Monoclinic Ag2Ti7Mn2O19 from first principles

The starting structure is that of Na2Ti9O19 (C2/m), with the Ti on one of its sites replaced by Mn, and Na replaced by Ag.

VASP relaxed the atoms and the lattice in PBE+U, with PBE PAW potentials (O, Ti_pv, Mn_pv, Ag), a 520 eV cutoff, Gaussian smearing of 0.05 eV, U = 3.9 eV on Mn d and 6×6×2 k-points along the computed cell's own vectors. r2SCAN was run once at that geometry, with no U, from the same starting spins. The spins are collinear and spin–orbit coupling is left out, so no moment has an orbital part. An atom's moment is the part within a sphere round it, so the atoms' moments needn't add up to the cell's. In a test, such moments on V to Ni lay typically 0.2 to 0.4 μB from measured ordered moments. In a test, a search of spin orders like the one below ended with antiparallel spins for three in four known antiferromagnets, and with parallel ones for seven in eight ferromagnets.

Computing times, on virtual CPUs of a shared Intel Xeon server
Method | k-points | Work | Runs | Total CPU time
PBE+U (VASP) | 6×6×2 | 1 cell of 30 atoms, relaxed | 5 | 9.4 h
r2SCAN (VASP) | 6×6×2 | 1 cell of 30 atoms, fixed geometry | 1 | 4.7 h
A total includes any relaxation, mostly from another method's geometry, and further runs for band edges, spin states, other properties or references, whose cells and meshes can differ.

In a metal, r2SCAN tends to overstate moments. The PBE+U formation energy is against the pure elements, each relaxed by the same method but with no U on Mn. It includes the fitted corrections of Wang et al. (2021) that the Materials Project uses: −0.687 eV for each O and −1.668 eV for each Mn. In a test on known compounds, such values lay typically 0.05 eV per atom from measured enthalpies, and over 0.18 in one case of ten. It doesn't show whether the crystal is stable against other compounds.

Net spin moment of the 30-atom cell: PBE+U gives 6.00 μB, r2SCAN gives 6.00 μB
Formation energy: PBE+U gives −2.794 eV/atom
Volume: PBE+U gives 12.00 Å³ per atom

In PBE+U the state given has parallel spins, and no gap or one of under 0.1 eV. Its spins started with sizes of 0.6 μB on Ti and 5 μB on Mn. The crystal was first relaxed from a start with parallel spins, and one other pattern of signs was then tried at that geometry. The first state is the one given. The other had antiparallel spins that cancel, and lay 9 meV per atom of Mn above it. So small a difference leaves the true order open. The relaxation kept the symmetry of the atoms and their starting spins. Any distortions of under 0.02 Å were then averaged out.

The crystal is monoclinic, C2/m (No. 12), with a = 12.148 Å, b = 3.834 Å, c = 15.850 Å, β = 102.9°. These and the sites are of the conventional cell, and the computed one has 30 atoms.

Element | Site | Position | Spin moment in PBE+U (μB) | Spin moment in r2SCAN (μB)
O | 4i | 0.2377, 0, 0.2757 | −0.06 | −0.03
O | 4i | 0.1290, 0, 0.0001 | 0.00 | 0.00
O | 4i | 0.0862, 0, 0.7458 | −0.04 | 0.00
O | 4i | 0.3491, 0, 0.1191 | 0.00 | 0.00
O | 4i | 0.0823, 0, 0.4039 | −0.10 | −0.04
O | 4i | 0.6096, 0, 0.2865 | −0.08 | −0.01
O | 4i | 0.1521, 0, 0.5898 | −0.01 | 0.00
O | 4i | 0.7208, 0, 0.1389 | 0.00 | 0.00
O | 2d | 0, 1/2, 1/2 | −0.06 | −0.04
O | 4i | 0.0455, 0, 0.1545 | −0.04 | −0.02
Ti | 4i | 0.1832, 0, 0.1128 | 0.01 | 0.01
Ti | 4i | 0.1156, 0, 0.8783 | 0.01 | 0.01
Ti | 4i | 0.2191, 0, 0.7024 | 0.03 | 0.03
Ti | 2c | 0, 0, 1/2 | 0.03 | 0.03
Mn | 4i | 0.0754, 0, 0.2829 | 3.33 | 3.05
Ag | 4i | 0.3209, 0, 0.5420 | −0.08 | −0.06